Relaxed structures: Ti2C

Films of Ti2C with (001) faces were cut to different thicknesses. Each has the bulk's composition, and bare surfaces. The in-plane lattice was held at the bulk's, and all atoms relaxed.

The (001) surface of Ti2C (Fd-3m), 4.3 Å film, relaxed in PBEsol (VASP):
12
Lattice="6.0459 0 0 0 6.0459 0 0 0 15.2378" pbc="T T F"
C 1.507 0 6.468
C 4.539 0 6.468
Ti 3.023 1.435 6.645
Ti 3.023 4.611 6.645
Ti 0 1.4 6.686
Ti 0 4.646 6.686
Ti 1.588 0 8.593
Ti 4.458 0 8.593
Ti 1.623 3.023 8.551
Ti 4.423 3.023 8.551
C 3.023 1.516 8.77
C 3.023 4.53 8.77

The (001) surface of Ti2C (Fd-3m), 6.4 Å film, relaxed in PBEsol (VASP):
18
Lattice="6.0459 0 0 0 6.0459 0 0 0 17.3753" pbc="T T F"
C 1.5 0 6.5
C 4.546 0 6.5
Ti 3.023 1.417 6.648
Ti 3.023 4.629 6.648
Ti 0 1.4 6.717
Ti 0 4.645 6.717
Ti 1.576 0 8.674
Ti 4.47 0 8.674
C 3.023 1.511 8.688
Ti 1.576 3.023 8.701
Ti 4.47 3.023 8.701
C 3.023 4.534 8.688
Ti 0 1.622 10.659
Ti 3.023 1.606 10.727
Ti 0 4.423 10.659
Ti 3.023 4.44 10.727
C 1.5 3.023 10.875
C 4.546 3.023 10.875

The (001) surface of Ti2C (Fd-3m), 8.6 Å film, relaxed in PBEsol (VASP):
24
Lattice="6.0459 0 0 0 6.0459 0 0 0 19.5129" pbc="T T F"
C 1.496 0 6.482
C 4.55 0 6.482
Ti 0 1.397 6.704
Ti 3.023 1.418 6.653
Ti 0 4.649 6.704
Ti 3.023 4.628 6.653
Ti 1.572 0 8.649
Ti 4.474 0 8.649
C 3.023 1.499 8.71
Ti 1.594 3.023 8.716
Ti 4.452 3.023 8.716
C 3.023 4.547 8.71
Ti 3.023 1.594 10.797
C 1.499 3.023 10.803
C 4.547 3.023 10.803
Ti 3.023 4.452 10.797
Ti 0 1.572 10.863
Ti 0 4.474 10.863
Ti 1.397 0 12.808
Ti 4.649 0 12.808
Ti 1.418 3.023 12.859
Ti 4.628 3.023 12.859
C 0 1.496 13.03
C 0 4.55 13.03
